Crystal record: Sr5In4Al (P4/mmm)

Sr5In4Al was derived from Sr5Cd4Al (P4/mmm; itself made from Sr5Cd4Zn by substitution) by replacing Cd by In.

Method
We optimised the atoms and lattice with plane-wave PBEsol in GPAW, keeping the symmetry. For comparison we relaxed it with the machine-learned potential SevenNet-l3i5.

Computing times, on virtual CPUs of a shared server
Method | k-points | One run
PBEsol (GPAW) | 9×9×2 | 3.4 min on 4 CPUs
SevenNet-l3i5 | n/a | under 1 s on 1 CPU
One run is the wall time to compute the 10-atom cell from scratch, at fixed geometry with those k-points, plus any analysis of its bands, orbitals and charges, which differs between methods.

A machine-learned potential finds that this structure, once disturbed, distorts and gains at least 14 meV per atom. The density of states is a broadened average over interpolated bands, and can be 20% or more from the value at the Fermi level itself.

Structure
The crystal is tetragonal (P4/mmm). Its primitive cell in POSCAR format:
Sr5In4Al
1.0
3.9813 0 0
0 3.9813 0
0 0 19.843
Al Sr In
1 5 4
Direct
0 0 0
0.5 0.5 0.0951
0.5 0.5 0.2979
0.5 0.5 0.5
0.5 0.5 0.7021
0.5 0.5 0.9049
0 0 0.1951
0 0 0.3999
0 0 0.6001
0 0 0.8049

Properties
Property | Method and value
Formation energy (eV/atom) | PBEsol gives −0.378, SevenNet-l3i5 gives −0.354
Volume per atom (Å³) | PBEsol gives 31.45, SevenNet-l3i5 gives 33.09
Bulk modulus (GPa) | SevenNet-l3i5 gives 28
Density of states at E_F (states/eV per atom) | PBEsol gives 0.55
Shear modulus (GPa) | SevenNet-l3i5 gives 11
Highest phonon at Γ (cm⁻¹) | SevenNet-l3i5 gives 143

It has no band gap in PBEsol, and the states at the Fermi level are mainly In p and Sr d. Local-orbital PBEsol in the program SIESTA disagrees on the highest TO phonon at Γ, giving 181 cm⁻¹.

Stability
At 0 K, local-orbital PBEsol in the program SIESTA finds no imaginary vibration at the zone centre, though SevenNet-l3i5 finds it unstable, with imaginary vibration in a supercell of 40 atoms (down to 28i cm⁻¹).